Al5In2GaAs8 (I-4m2)

Al5In2GaAs8 was derived from InAs (F-43m) by replacing 75% of the In by Ga in an ordered pattern, then replacing 83.3% of the Ga by Al in an ordered pattern.

Structure relaxed by PBEsol in our DFT code. Also run on that structure: the hybrid HSE06@PBE (GPAW). Relaxed separately: the machine-learned potential PET-MAD-S 1.6.

Computing times, on virtual CPUs of a shared Intel Xeon (Granite Rapids) server
Method | k-points | One run
PBEsol (our DFT code) | 4×4×4 | 3.1 min on 1 CPU
r2SCAN+D3(BJ)-ATM (our DFT code) | 4×4×4 | 1.9 min on 1 CPU
HSE06@PBE (GPAW) | 2×2×2 | not given
PET-MAD-S 1.6 | n/a | under 1 s on 1 CPU
One run is the wall time to compute the 16-atom cell from scratch, at fixed geometry with those k-points, plus any analysis of its bands, orbitals and charges, which differs between methods.

The crystal is tetragonal (I-4m2). Its primitive cell in extended XYZ format, in Å:
16
Lattice="5.7754 0 5.7625 0 5.7754 5.7625 -5.7754 0 5.7625" pbc="T T T"
As 0.06 5.715 11.585
As 0.057 5.719 5.821
As 2.831 5.719 14.348
As 2.828 5.715 8.584
As 2.828 2.948 11.585
As 2.831 2.944 5.821
As 0.057 2.944 14.348
As 0.06 2.948 8.584
Al -1.444 4.329 7.203
Al -1.444 4.334 12.966
Al 1.444 4.332 10.084
Al -4.329 1.444 7.203
Al 1.441 1.444 7.203
Ga -4.332 4.332 10.084
In -1.444 1.444 10.081
In -1.444 1.444 4.325

Property | Method and value
Band gap (eV) | PBEsol gives 0.90, HSE06@PBE gives 1.69
Formation energy (eV/atom) | PBEsol gives −0.351, PET-MAD-S 1.6 gives −0.520
Volume per atom (Å³) | PBEsol gives 24.03, PET-MAD-S 1.6 gives 24.19
Bulk modulus (GPa) | PET-MAD-S 1.6 gives 64
Harmonic-mean electron mass (m_e) | PBEsol gives 0.088

In PBEsol the gap is direct in this ordered cell; the valence edge is mainly As p; the conduction edge is mainly As s and Ga s.

At 0 K, PET-MAD-S 1.6 finds no imaginary vibration at the zone centre.